Crystal record: HfSn4S8Se2 (P3m1)

The starting structure is that of SnS2 (P-3m1), with 1/5 of the S replaced by Se and 1/5 of the Sn replaced by Hf in one ordered arrangement.

Method
VASP relaxed the cell in PBE+D3(BJ), with PBE PAW potentials (S, Se, Sn_d, Hf_pv), a 450 eV cutoff, Gaussian smearing of 0.02 eV. That geometry also served for the hybrid HSE06@PBE (GPAW). A copy was also relaxed with the machine-learned potential PET-MAD-S 1.6+D3(BJ).

Computing times, on virtual CPUs of a shared server
Method | k-points | One run
PBE+D3(BJ) (VASP) | 7×7×1 | not given
r2SCAN (VASP) | 7×7×1 | not given
HSE06@PBE (GPAW) | 4×4×1 | 2.3 min on 4 CPUs
PET-MAD-S 1.6+D3(BJ) | n/a | under 1 s on 1 CPU
One run is the wall time to compute the 15-atom cell from scratch, at fixed geometry with those k-points, plus any analysis of its bands, orbitals and charges, which differs between methods.

The formation energy's elemental references include the S8 molecule.

Structure
The crystal is trigonal (P3m1). Its primitive cell in POSCAR format:
HfSn4S8Se2
1.0
3.6867 0 0
-1.8433 3.1928 0
0 0 29.2579
S Se Sn Hf
8 2 4 1
Direct
0.3333 0.6667 0.0523
0.6667 0.3333 0.15
0.3333 0.6667 0.2466
0.3333 0.6667 0.4536
0.6667 0.3333 0.5495
0.3333 0.6667 0.65
0.6667 0.3333 0.7462
0.6667 0.3333 0.9517
0.6667 0.3333 0.3472
0.3333 0.6667 0.8527
0 0 0.0021
0 0 0.4031
0 0 0.5998
0 0 0.7967
0 0 0.1983

Stability
At 0 K, PET-MAD-S 1.6+D3(BJ) finds no imaginary vibration in a supercell of 60 atoms.

Properties
Method | Band gap (eV) | Formation energy (eV/atom) | Volume per atom (Å³) | Bulk modulus (GPa)
PBE+D3(BJ) | 0.60 | −0.719 | 22.96 | n/a
HSE06@PBE | 1.36 | n/a | n/a | n/a
PET-MAD-S 1.6+D3(BJ) | n/a | −0.819 | 23.45 | 37

In PBE+D3(BJ) the gap is indirect; the valence edge is mainly Se p; the conduction edge is mainly Hf d, S p and Sn s.